Relaxed structures: SnCl2

Biaxial strain was applied to SnCl2 in the (100) plane. Positive strain is tensile. The atoms and the rest of the lattice relaxed, so that the only stress is the imposed one.

SnCl2 (Pnma), relaxed in vdW-DF (SIESTA):
{"group": "Pnma", "cell": {"a": 7.989, "b": 4.554, "c": 9.615}, "sites": [["Cl", "4c", 0.0142, 0.25, 0.6531], ["Cl", "4c", 0.1435, 0.25, 0.082], ["Sn", "4c", 0.2317, 0.25, 0.4287]]}

SnCl2 (Pnma), +1.5% biaxial strain in the (100) plane, relaxed in rev-vdW-DF2 (VASP):
{"group": "Pnma", "cell": {"a": 7.614, "b": 4.449, "c": 9.325}, "sites": [["Cl", "4c", 0.0184, 0.25, 0.6551], ["Cl", "4c", 0.1431, 0.25, 0.0796], ["Sn", "4c", 0.2335, 0.25, 0.4255]]}

SnCl2 (Pnma), +1.5% biaxial strain in the (100) plane, relaxed in vdW-DF (SIESTA):
{"group": "Pnma", "cell": {"a": 7.876, "b": 4.621, "c": 9.762}, "sites": [["Cl", "4c", 0.0122, 0.25, 0.6521], ["Cl", "4c", 0.1434, 0.25, 0.0823], ["Sn", "4c", 0.2329, 0.25, 0.4319]]}

SnCl2 (Pnma), +3% biaxial strain in the (100) plane, relaxed in rev-vdW-DF2 (VASP):
{"group": "Pnma", "cell": {"a": 7.521, "b": 4.514, "c": 9.463}, "sites": [["Cl", "4c", 0.0169, 0.25, 0.6543], ["Cl", "4c", 0.1438, 0.25, 0.0795], ["Sn", "4c", 0.2339, 0.25, 0.4285]]}

SnCl2 (Pnma), +3% biaxial strain in the (100) plane, relaxed in vdW-DF (SIESTA):
{"group": "Pnma", "cell": {"a": 7.775, "b": 4.689, "c": 9.906}, "sites": [["Cl", "4c", 0.0107, 0.25, 0.6514], ["Cl", "4c", 0.1433, 0.25, 0.0821], ["Sn", "4c", 0.2339, 0.25, 0.4352]]}

SnCl2 (Pnma), +4.5% biaxial strain in the (100) plane, relaxed in rev-vdW-DF2 (VASP):
{"group": "Pnma", "cell": {"a": 7.431, "b": 4.58, "c": 9.601}, "sites": [["Cl", "4c", 0.0159, 0.25, 0.6537], ["Cl", "4c", 0.1443, 0.25, 0.0788], ["Sn", "4c", 0.2341, 0.25, 0.4314]]}

SnCl2 (Pnma), +4.5% biaxial strain in the (100) plane, relaxed in vdW-DF (SIESTA):
{"group": "Pnma", "cell": {"a": 7.696, "b": 4.757, "c": 10.05}, "sites": [["Cl", "4c", 0.0093, 0.25, 0.6508], ["Cl", "4c", 0.1433, 0.25, 0.0815], ["Sn", "4c", 0.2343, 0.25, 0.4387]]}

SnCl2 (Pnma), +4.5% biaxial strain in the (100) plane, other dimensions held, relaxed in rev-vdW-DF2 (VASP):
{"group": "Pnma", "cell": {"a": 7.711, "b": 4.58, "c": 9.601}, "sites": [["Cl", "4c", 0.0144, 0.25, 0.6508], ["Cl", "4c", 0.1443, 0.25, 0.0791], ["Sn", "4c", 0.2324, 0.25, 0.4372]]}

SnCl2 (Pnma), +4.5% biaxial strain in the (100) plane, other dimensions held, relaxed in vdW-DF (SIESTA):
{"group": "Pnma", "cell": {"a": 7.989, "b": 4.757, "c": 10.05}, "sites": [["Cl", "4c", 0.0097, 0.25, 0.6485], ["Cl", "4c", 0.1442, 0.25, 0.0801], ["Sn", "4c", 0.2321, 0.25, 0.4436]]}
